Relaxed structures: Sr2CuO4

The outermost plane of Sr on both faces of a (001) film of Sr2CuO4 was replaced by Ca, Ba or Pb. The film has 14 atoms in its cell. They relaxed, at the in-plane lattice that an earlier step gave it.

A (001) film of Sr2CuO4, about 12 Å thick (on the ordered crystal's own axes), relaxed in PBEsol (VASP):
14
Lattice="3.835 0 0 0 3.835 0 0 0 22.9347" pbc="T T F"
O 1.918 1.918 6.493
Sr 0 0 6.715
O 1.918 0 8.387
O 0 1.918 8.387
Cu 1.918 1.918 8.409
Sr 0 0 10.136
O 1.918 1.918 10.335
O 0 0 12.6
Sr 1.918 1.918 12.798
Cu 0 0 14.525
O 1.918 0 14.548
O 0 1.918 14.548
Sr 1.918 1.918 16.219
O 0 0 16.442

A (001) film of Sr2CuO4, about 12 Å thick (on the ordered crystal's own axes), with Ca for the outermost Sr, spin-polarized, relaxed in PBEsol (VASP):
14
Lattice="3.835 0 0 0 3.835 0 0 0 22.9078" pbc="T T F"
O 1.918 1.918 6.516
Ca 0 0 6.86
O 1.918 0 8.323
O 0 1.918 8.323
Cu 1.918 1.918 8.401
Sr 0 0 10.129
O 1.918 1.918 10.328
O 0 0 12.58
Sr 1.918 1.918 12.779
Cu 0 0 14.506
O 1.918 0 14.585
O 0 1.918 14.585
Ca 1.918 1.918 16.047
O 0 0 16.392

A (001) film of Sr2CuO4, about 12 Å thick (on the ordered crystal's own axes), with Ba for the outermost Sr, relaxed in PBEsol (VASP):
14
Lattice="3.835 0 0 0 3.835 0 0 0 22.9078" pbc="T T F"
Ba 0 0 6.536
O 1.918 1.918 6.474
O 1.918 0 8.396
O 0 1.918 8.396
Cu 1.918 1.918 8.399
Sr 0 0 10.119
O 1.918 1.918 10.322
O 0 0 12.586
Sr 1.918 1.918 12.789
Cu 0 0 14.509
O 1.918 0 14.512
O 0 1.918 14.512
O 0 0 16.433
Ba 1.918 1.918 16.371

A (001) film of Sr2CuO4, about 12 Å thick (on the ordered crystal's own axes), with Pb for the outermost Sr, relaxed in PBEsol (VASP):
14
Lattice="3.835 0 0 0 3.835 0 0 0 22.9078" pbc="T T F"
O 1.918 1.918 6.537
Pb 0 0 6.652
O 1.918 0 8.312
O 0 1.918 8.312
Cu 1.918 1.918 8.415
Sr 0 0 10.125
O 1.918 1.918 10.34
O 0 0 12.567
Sr 1.918 1.918 12.783
Cu 0 0 14.493
O 1.918 0 14.596
O 0 1.918 14.596
Pb 1.918 1.918 16.256
O 0 0 16.371
